Relaxed structures: InGa7P5As3

In InGa7P5As3, one P atom in 10 (site 1 of 5) was replaced by C or N. All runs used one cell of 32 atoms, in which the atoms and the lattice relaxed.

InGa7P5As3 (Pm), relaxed in HSE06:
{"group": "Pm", "cell": {"a": 6.86, "b": 3.958, "c": 13.141, "beta": 99.93}, "sites": [["As", "1a", 0.6774, 0, 0.0697], ["As", "1a", 0.9335, 0, 0.8006], ["As", "1b", 0.4348, 0.5, 0.8109], ["Ga", "1a", 0.2491, 0, 0.7408], ["Ga", "1a", 0.4991, 0, 0.4989], ["Ga", "1a", 0.7516, 0, 0.259], ["Ga", "1b", 0.0005, 0.5, 0.4993], ["Ga", "1b", 0.2555, 0.5, 0.2566], ["Ga", "1b", 0.4945, 0.5, 0.003], ["Ga", "1b", 0.7426, 0.5, 0.7398], ["In", "1a", 0.0067, 0, 0.0014], ["P", "1a", 0.1872, 0, 0.5578], ["P", "1a", 0.4385, 0, 0.3165], ["P", "1b", 0.2047, 0.5, 0.0737], ["P", "1b", 0.6843, 0.5, 0.5568], ["P", "1b", 0.9401, 0.5, 0.3151]]}

C substituting for P (site 1 of 5) in InGa7P5As3 (Pm), 1 in 10, relaxed in r2SCAN:
32
Lattice="0 -7.7905 0 -6.7737 3.8952 -0.0074 2.244 -3.8952 -12.8461" pbc="T T T"
As -0.103 -7.79 -11.906
P -3.301 -5.841 -11.888
As -0.102 -3.895 -11.935
P -3.301 -1.95 -11.888
Ga -3.376 -5.848 -9.532
Ga -0.015 -3.895 -9.496
Ga -3.376 -1.943 -9.532
Ga -0.019 -7.79 -9.408
P -2.268 -3.895 -8.756
P 1.149 -9.762 -8.732
P -2.295 -7.79 -8.712
P 1.149 -5.819 -8.732
Ga -2.269 -3.895 -6.393
Ga -5.509 -1.713 -6.34
Ga -2.543 0 -6.342
Ga -5.509 1.713 -6.34
P -1.134 -5.861 -5.718
P -4.531 -3.895 -5.704
P -1.134 -1.929 -5.718
C -4.512 0 -5.691
Ga -4.509 0 -3.688
Ga -1.176 -5.825 -3.397
Ga -4.483 -3.895 -3.384
Ga -1.176 -1.966 -3.397
As -0.001 -7.79 -2.58
As 0.051 -3.895 -2.606
As -3.43 -5.891 -2.473
As -3.43 -1.9 -2.473
In -6.735 -3.895 -0.017
Ga -3.435 -1.944 -0.005
In -6.736 0 -0.031
Ga -3.435 1.944 -0.005

C substituting for P (site 1 of 5) in InGa7P5As3 (Pm), 1 in 10, relaxed in PBEsol:
32
Lattice="0 -7.7724 0 -6.7493 3.8862 -0.0058 2.2389 -3.8862 -12.8175" pbc="T T T"
As -0.101 -7.772 -11.872
P -3.289 -5.827 -11.859
As -0.099 -3.886 -11.904
P -3.289 -1.945 -11.859
Ga -3.361 -5.834 -9.508
Ga -0.012 -3.886 -9.469
Ga -3.361 -1.938 -9.508
Ga -0.016 -7.772 -9.38
P 1.147 -9.739 -8.707
P -2.285 -7.772 -8.689
P 1.147 -5.805 -8.707
P -2.259 -3.886 -8.733
Ga -2.258 -3.886 -6.374
Ga -5.486 -1.706 -6.321
Ga -2.534 0 -6.325
Ga -5.486 1.706 -6.321
P -1.125 -5.853 -5.713
P -4.52 -3.886 -5.699
P -1.125 -1.92 -5.713
C -4.495 0 -5.681
Ga -4.491 0 -3.685
Ga -1.172 -5.809 -3.393
Ga -4.461 -3.886 -3.381
Ga -1.172 -1.963 -3.393
As 0 -7.772 -2.575
As 0.055 -3.886 -2.597
As -3.421 -5.882 -2.468
As -3.421 -1.89 -2.468
In -6.709 -3.886 -0.018
Ga -3.423 -1.94 -0.007
In -6.712 0 -0.027
Ga -3.423 1.94 -0.007

C substituting for P (site 1 of 5) in InGa7P5As3 (Pm), 1 in 10, relaxed in HSE06:
32
Lattice="0 -7.809 0 -6.7726 3.9045 -0.0041 2.25 -3.9045 -12.8951" pbc="T T T"
As -0.095 -3.905 -11.978
As -0.097 -7.809 -11.948
P -3.299 -5.855 -11.933
P -3.299 -1.954 -11.933
Ga -3.371 -5.862 -9.567
Ga -3.371 -1.947 -9.567
Ga -0.011 -3.905 -9.529
Ga -0.014 -7.809 -9.438
P 1.153 -9.786 -8.764
P 1.153 -5.832 -8.764
P -2.265 -3.905 -8.787
P -2.292 -7.809 -8.745
Ga -2.264 -3.905 -6.416
Ga -5.502 -1.713 -6.363
Ga -2.541 0 -6.367
Ga -5.502 1.713 -6.363
P -1.129 -5.877 -5.74
P -4.532 -3.905 -5.727
P -1.129 -1.932 -5.74
C -4.509 0 -5.712
Ga -4.507 0 -3.711
Ga -1.171 -5.838 -3.416
Ga -4.478 -3.905 -3.404
Ga -1.171 -1.971 -3.416
As 0 -7.809 -2.576
As 0.055 -3.905 -2.601
As -3.43 -5.907 -2.479
As -3.43 -1.902 -2.479
In -6.733 -3.905 -0.008
Ga -3.434 -1.948 -0.003
In -6.734 0 -0.019
Ga -3.434 1.948 -0.003

N substituting for P (site 1 of 5) in InGa7P5As3 (Pm), 1 in 10, relaxed in r2SCAN:
32
Lattice="0 -7.8223 0 -6.7839 3.9112 -0.0074 2.2473 -3.9112 -12.7712" pbc="T T T"
Ga -1.194 -5.856 -12.762
Ga -1.194 -1.967 -12.762
As -0.099 -7.822 -11.853
As -0.098 -3.911 -11.883
P -3.31 -5.865 -11.836
P -3.31 -1.957 -11.836
Ga -3.379 -5.862 -9.496
Ga -0.026 -3.911 -9.46
Ga -3.379 -1.96 -9.496
Ga -0.021 -7.822 -9.347
P 1.156 -9.818 -8.685
P -2.321 -7.822 -8.671
P 1.156 -5.827 -8.685
P -2.275 -3.911 -8.714
Ga -2.271 -3.911 -6.366
Ga -5.539 -1.758 -6.311
Ga -2.507 0 -6.315
Ga -5.539 1.758 -6.311
P -1.149 -5.868 -5.664
P -1.149 -1.954 -5.664
N -4.516 0 -5.652
P -4.518 -3.911 -5.648
Ga -4.51 0 -3.631
Ga -1.172 -5.855 -3.333
Ga -4.492 -3.911 -3.318
Ga -1.172 -1.967 -3.333
As -0.001 -7.822 -2.573
As 0.049 -3.911 -2.626
As -3.432 -5.911 -2.478
As -3.432 -1.911 -2.478
In -6.742 -3.911 -0.013
In -6.734 0 -0.035

N substituting for P (site 1 of 5) in InGa7P5As3 (Pm), 1 in 10, relaxed in PBEsol:
32
Lattice="0 -7.8013 0 -6.7699 3.9007 -0.0073 2.2428 -3.9007 -12.7415" pbc="T T T"
Ga -1.193 -5.84 -12.735
Ga -1.193 -1.961 -12.735
As -0.096 -3.901 -11.853
As -0.098 -7.801 -11.82
P -3.305 -5.849 -11.807
P -3.305 -1.952 -11.807
Ga -3.372 -5.846 -9.472
Ga -3.372 -1.955 -9.472
Ga -0.026 -3.901 -9.433
Ga -0.02 -7.801 -9.316
P 1.154 -9.791 -8.662
P 1.154 -5.811 -8.662
P -2.27 -3.901 -8.692
P -2.316 -7.801 -8.65
Ga -2.267 -3.901 -6.348
Ga -5.526 -1.749 -6.293
Ga -2.506 0 -6.298
Ga -5.526 1.749 -6.293
P -1.144 -5.856 -5.657
P -1.144 -1.945 -5.657
P -4.512 -3.901 -5.642
N -4.508 0 -5.643
Ga -4.5 0 -3.63
Ga -1.171 -5.839 -3.329
Ga -4.48 -3.901 -3.316
Ga -1.171 -1.962 -3.329
As 0.002 -7.801 -2.569
As 0.052 -3.901 -2.618
As -3.427 -5.899 -2.472
As -3.427 -1.902 -2.472
In -6.728 -3.901 -0.015
In -6.722 0 -0.034

N substituting for P (site 1 of 5) in InGa7P5As3 (Pm), 1 in 10, relaxed in HSE06:
32
Lattice="0 -7.8368 0 -6.7925 3.9184 -0.0061 2.2526 -3.9184 -12.7962" pbc="T T T"
Ga -1.194 -5.865 -12.788
Ga -1.194 -1.972 -12.788
As -0.094 -7.837 -11.878
P -3.317 -5.876 -11.863
As -0.091 -3.918 -11.91
P -3.317 -1.961 -11.863
Ga -3.381 -5.872 -9.517
Ga -0.025 -3.918 -9.482
Ga -3.381 -1.965 -9.517
Ga -0.02 -7.837 -9.367
P 1.159 -9.837 -8.702
P -2.325 -7.837 -8.688
P 1.159 -5.837 -8.702
P -2.276 -3.918 -8.731
Ga -2.273 -3.918 -6.376
Ga -5.547 -1.761 -6.326
Ga -2.514 0 -6.329
Ga -5.547 1.761 -6.326
P -1.152 -5.88 -5.671
P -4.524 -3.918 -5.656
P -1.152 -1.957 -5.671
N -4.527 0 -5.664
Ga -4.515 0 -3.639
Ga -1.167 -5.866 -3.332
Ga -4.494 -3.918 -3.318
Ga -1.167 -1.971 -3.332
As 0.002 -7.837 -2.571
As 0.053 -3.918 -2.622
As -3.435 -5.925 -2.487
As -3.435 -1.912 -2.487
In -6.748 -3.918 -0.008
In -6.74 0 -0.027
